Crystal record: W8Zn (I4/mmm)

W8Zn was built from V8Zn (I4/mmm) by replacing V by W.

Method
PBEsol: plane-wave DFT (VASP), gave the structure
PET-OMat-S: machine-learned potential, relaxed for itself

Computing times, on virtual CPUs of a shared AMD EPYC server
Method | k-points | One run
PBEsol (VASP) | 11×11×11 | 94 s on 12 CPUs
r2SCAN (VASP) | 11×11×11 | 4.3 min on 12 CPUs
PET-OMat-S | n/a | under 1 s on 1 CPU
One run is the wall time to compute the 9-atom cell from scratch, at fixed geometry with those k-points, plus any analysis of its bands, orbitals and charges, which differs between methods.

The density of states is a broadened average over interpolated bands, and can be 20% or more from the value at the Fermi level itself.

Structure
The crystal is tetragonal (I4/mmm). Its primitive cell in extended XYZ format, in Å:
9
Lattice="0 -3.1371 0 4.7192 -1.5685 4.7192 -4.7192 1.5685 4.7192" pbc="T T T"
W -1.589 -1.569 1.589
W -3.13 0 3.13
W 1.589 -1.569 1.589
W 3.13 -3.137 3.13
W -1.598 -1.569 4.719
W 1.598 -1.569 4.719
W 0 0 6.317
W 0 0 3.121
Zn 0 0 0

Properties
Formation energy (eV/atom): PBEsol gives 0.153, PET-OMat-S gives 0.143
Volume per atom (Å³): PBEsol gives 15.53, PET-OMat-S gives 16.02
Bulk modulus (GPa): PET-OMat-S gives 256
Density of states at E_F (states/eV per atom): PBEsol gives 0.75

It has no band gap in PBEsol, and the states at the Fermi level are mainly W d.

Stability
At 0 K, PET-OMat-S finds no imaginary vibration in a supercell of 18 atoms. In PBEsol it is unstable against its elements.